Computed properties of Mg2Pt2AlGa (P-3m1)

Mg2Pt2AlGa was built from MgPdGa (I4mm) by replacing Pd by Pt, then relaxing it anew from a structure of space group P63/mmc, then making a 2 + 2 superlattice of Ga and Al (0001) planes.

How was it computed?
Structure relaxed by r2SCAN in the program VASP. Relaxed separately: PBEsol (Quantum ESPRESSO) and the machine-learned potential PET-OMat-S.

Computing times, on virtual CPUs of a shared Intel Xeon server
Method | k-points | One run
r2SCAN (VASP) | 8×8×3 | not given
r2SCAN (GPAW) | 8×8×3 | 7.6 min on 8 CPUs
PBEsol (Quantum ESPRESSO) | 8×8×3 | not given
revTPSS (VASP) | 8×8×3 | not given
HSE06 (VASP) | 8×8×4 | not given
HSE12 (VASP) | 8×8×4 | not given
PET-OMat-S | n/a | under 1 s on 1 CPU
One run is the wall time to compute the 12-atom cell from scratch, at fixed geometry with those k-points, plus any analysis of its bands, orbitals and charges, which differs between methods. HSE06 (VASP) takes its exact exchange from every second k-point along each axis. HSE12 (VASP) takes its exact exchange from every second k-point along each axis.

A machine-learned potential finds that this structure, once disturbed, distorts and gains at least 58 meV per atom. The density of states is a broadened average over interpolated bands, and can be 20% or more from the value at the Fermi level itself. The k-mesh alone can make changes of about 3% in the density of states, so its trend here is hardly resolved.

Where are the atoms?
The crystal is trigonal (P-3m1). Its primitive cell in POSCAR format:
Mg2Pt2AlGa
1.0
4.39 0 0
-2.195 3.8019 0
0 0 11.5046
Mg Al Ga Pt
4 2 2 4
Direct
0 0 0
0 0 0.5
0 0 0.2499
0 0 0.7501
0.3333 0.6667 0.3755
0.6667 0.3333 0.6245
0.3333 0.6667 0.8733
0.6667 0.3333 0.1267
0.3333 0.6667 0.1309
0.3333 0.6667 0.6186
0.6667 0.3333 0.3814
0.6667 0.3333 0.8691

What is known of its stability?
At 0 K, PET-OMat-S finds it unstable, with imaginary vibration at the zone centre (down to 45i cm⁻¹).

What does the calculation predict?
Formation energy (eV/atom): r2SCAN gives −0.804, PBEsol gives −0.733, PET-OMat-S gives −0.738
Volume per atom (Å³): r2SCAN gives 16.00, PBEsol gives 15.86, PET-OMat-S gives 16.50
Bulk modulus (GPa): PET-OMat-S gives 103
Density of states within 0.4 eV of E_F (states/eV per atom): r2SCAN gives 0.30, PBEsol gives 0.31

It has no band gap in r2SCAN, and the states at the Fermi level are mainly Pt d and Pt p. It has none in HSE06 or HSE12 either.